Relaxed structures: ZrTiSe4

In ZrTiSe4, every Ti atom was replaced by Nb or W. Each began in the structure of ZrTiSe4, and the atoms and the lattice relaxed within its symmetry.

ZrNbSe4 (P2/m), relaxed in vdW-DF3-opt2 (Quantum ESPRESSO):
{"group": "P2/m", "cell": {"a": 6.154, "b": 3.592, "c": 6.249, "beta": 90.05}, "sites": [["Nb", "1f", 0, 0.5, 0.5], ["Se", "2m", 0.2651, 0, 0.3406], ["Se", "2n", 0.2686, 0.5, 0.8254], ["Zr", "1a", 0, 0, 0]]}

ZrNbSe4 (P2/m), relaxed in LDA (VASP):
{"group": "P2/m", "cell": {"a": 5.983, "b": 3.532, "c": 6.139, "beta": 90.03}, "sites": [["Nb", "1f", 0, 0.5, 0.5], ["Se", "2m", 0.2733, 0, 0.6601], ["Se", "2n", 0.2762, 0.5, 0.1743], ["Zr", "1a", 0, 0, 0]]}

ZrWSe4 (P2/m), unstable to distortion according to a learned potential, relaxed in rVV10 (our DFT code):
{"group": "P2/m", "cell": {"a": 6.212, "b": 3.588, "c": 6.253, "beta": 90.12}, "sites": [["Se", "2m", 0.3455, 0, 0.2618], ["Se", "2n", 0.1773, 0.5, 0.7308], ["W", "1e", 0.5, 0.5, 0], ["Zr", "1a", 0, 0, 0]]}

ZrWSe4 (P2/m), unstable to distortion according to a learned potential, relaxed in vdW-DF3-opt2 (Quantum ESPRESSO):
{"group": "P2/m", "cell": {"a": 6.085, "b": 3.513, "c": 6.189, "beta": 90.08}, "sites": [["Se", "2m", 0.3452, 0, 0.2644], ["Se", "2n", 0.1777, 0.5, 0.7277], ["W", "1e", 0.5, 0.5, 0], ["Zr", "1a", 0, 0, 0]]}

ZrWSe4 (P2/m), unstable to distortion according to a learned potential, relaxed in LDA (VASP):
{"group": "P2/m", "cell": {"a": 5.979, "b": 3.447, "c": 6.027, "beta": 90.03}, "sites": [["Se", "2m", 0.345, 0, 0.2708], ["Se", "2n", 0.1787, 0.5, 0.7206], ["W", "1e", 0.5, 0.5, 0], ["Zr", "1a", 0, 0, 0]]}

ZrWSe4 (P2/m), held on the lattice of ZrTiSe4, relaxed in rVV10 (our DFT code):
{"group": "P2/m", "cell": {"a": 6.101, "b": 3.707, "c": 6.425, "beta": 90.08}, "sites": [["Se", "2m", 0.2595, 0, 0.3467], ["Se", "2n", 0.2665, 0.5, 0.8216], ["W", "1f", 0, 0.5, 0.5], ["Zr", "1a", 0, 0, 0]]}

ZrWSe4 (P2/m), held on the lattice of ZrTiSe4, relaxed in vdW-DF3-opt2 (Quantum ESPRESSO):
{"group": "P2/m", "cell": {"a": 6.044, "b": 3.643, "c": 6.315, "beta": 90.09}, "sites": [["Se", "2m", 0.2612, 0, 0.3469], ["Se", "2n", 0.2683, 0.5, 0.8211], ["W", "1f", 0, 0.5, 0.5], ["Zr", "1a", 0, 0, 0]]}

ZrWSe4 (P2/m), held on the lattice of ZrTiSe4, relaxed in LDA (VASP):
{"group": "P2/m", "cell": {"a": 5.86, "b": 3.571, "c": 6.197, "beta": 90.12}, "sites": [["Se", "2m", 0.2688, 0, 0.3472], ["Se", "2n", 0.2764, 0.5, 0.8204], ["W", "1f", 0, 0.5, 0.5], ["Zr", "1a", 0, 0, 0]]}

ZrWSe4 (P2/m), held on the lattice of ZrTiSe4, relaxed in r2SCAN+rVV10 (our DFT code):
{"group": "P2/m", "cell": {"a": 6.112, "b": 3.675, "c": 6.368, "beta": 90.05}, "sites": [["Se", "2m", 0.2532, 0, 0.3477], ["Se", "2n", 0.2606, 0.5, 0.8203], ["W", "1f", 0, 0.5, 0.5], ["Zr", "1a", 0, 0, 0]]}
